Relaxed structures: Co3Ge

In Co3Ge, every Co atom was replaced by Li or Ru. Each began in the structure of Co3Ge, and the atoms and the lattice relaxed within its symmetry.

Co3Ge (Fm-3m), spin-polarized, unstable to distortion according to a learned potential, relaxed in r2SCAN (our DFT code):
{"group": "Fm-3m", "cell": {"a": 5.65}, "sites": [["Co", "4a", 0, 0, 0], ["Co", "8c", 0.25, 0.25, 0.25], ["Ge", "4b", 0, 0, 0.5]]}

Co3Ge (Fm-3m), spin-polarized, unstable to distortion according to a learned potential, relaxed in PBEsol (VASP):
{"group": "Fm-3m", "cell": {"a": 5.603}, "sites": [["Co", "4a", 0, 0, 0], ["Co", "8c", 0.25, 0.25, 0.25], ["Ge", "4b", 0, 0, 0.5]]}

Co3Ge (Fm-3m), spin-polarized, unstable to distortion according to a learned potential, relaxed in LDA (our DFT code):
{"group": "Fm-3m", "cell": {"a": 5.543}, "sites": [["Co", "4a", 0, 0, 0], ["Co", "8c", 0.25, 0.25, 0.25], ["Ge", "4b", 0, 0, 0.5]]}

Co3Ge (Fm-3m), spin-polarized, unstable to distortion according to a learned potential, relaxed in GAM (VASP):
{"group": "Fm-3m", "cell": {"a": 5.678}, "sites": [["Co", "4a", 0, 0, 0], ["Co", "8c", 0.25, 0.25, 0.25], ["Ge", "4b", 0, 0, 0.5]]}

Li3Ge (Fm-3m), relaxed in r2SCAN (our DFT code):
{"group": "Fm-3m", "cell": {"a": 6.203}, "sites": [["Ge", "4b", 0, 0, 0.5], ["Li", "4a", 0, 0, 0], ["Li", "8c", 0.25, 0.25, 0.25]]}

Li3Ge (Fm-3m), relaxed in LDA (our DFT code):
{"group": "Fm-3m", "cell": {"a": 6.048}, "sites": [["Ge", "4b", 0, 0, 0.5], ["Li", "4a", 0, 0, 0], ["Li", "8c", 0.25, 0.25, 0.25]]}

Li3Ge (Fm-3m), relaxed in GAM (VASP):
{"group": "Fm-3m", "cell": {"a": 6.38}, "sites": [["Ge", "4b", 0, 0, 0.5], ["Li", "4a", 0, 0, 0], ["Li", "8c", 0.25, 0.25, 0.25]]}

Ru3Ge (Fm-3m), spin-polarized, unstable to distortion according to a learned potential, relaxed in r2SCAN (our DFT code):
{"group": "Fm-3m", "cell": {"a": 6.082}, "sites": [["Ge", "4b", 0, 0, 0.5], ["Ru", "4a", 0, 0, 0], ["Ru", "8c", 0.25, 0.25, 0.25]]}

Ru3Ge (Fm-3m), spin-polarized, unstable to distortion according to a learned potential, relaxed in LDA (our DFT code):
{"group": "Fm-3m", "cell": {"a": 5.987}, "sites": [["Ge", "4b", 0, 0, 0.5], ["Ru", "4a", 0, 0, 0], ["Ru", "8c", 0.25, 0.25, 0.25]]}

Ru3Ge (Fm-3m), spin-polarized, unstable to distortion according to a learned potential, relaxed in GAM (VASP):
{"group": "Fm-3m", "cell": {"a": 6.089}, "sites": [["Ge", "4b", 0, 0, 0.5], ["Ru", "4a", 0, 0, 0], ["Ru", "8c", 0.25, 0.25, 0.25]]}

Ru3Ge (Fm-3m), held on the lattice of Co3Ge, relaxed in r2SCAN (our DFT code):
{"group": "Fm-3m", "cell": {"a": 5.65}, "sites": [["Ge", "4b", 0, 0, 0.5], ["Ru", "4a", 0, 0, 0], ["Ru", "8c", 0.25, 0.25, 0.25]]}

Ru3Ge (Fm-3m), held on the lattice of Co3Ge, relaxed in PBEsol (VASP):
{"group": "Fm-3m", "cell": {"a": 5.603}, "sites": [["Ge", "4b", 0, 0, 0.5], ["Ru", "4a", 0, 0, 0], ["Ru", "8c", 0.25, 0.25, 0.25]]}

Ru3Ge (Fm-3m), held on the lattice of Co3Ge, relaxed in LDA (our DFT code):
{"group": "Fm-3m", "cell": {"a": 5.543}, "sites": [["Ge", "4b", 0, 0, 0.5], ["Ru", "4a", 0, 0, 0], ["Ru", "8c", 0.25, 0.25, 0.25]]}

Ru3Ge (Fm-3m), held on the lattice of Co3Ge, relaxed in GAM (VASP):
{"group": "Fm-3m", "cell": {"a": 5.677}, "sites": [["Ge", "4b", 0, 0, 0.5], ["Ru", "4a", 0, 0, 0], ["Ru", "8c", 0.25, 0.25, 0.25]]}
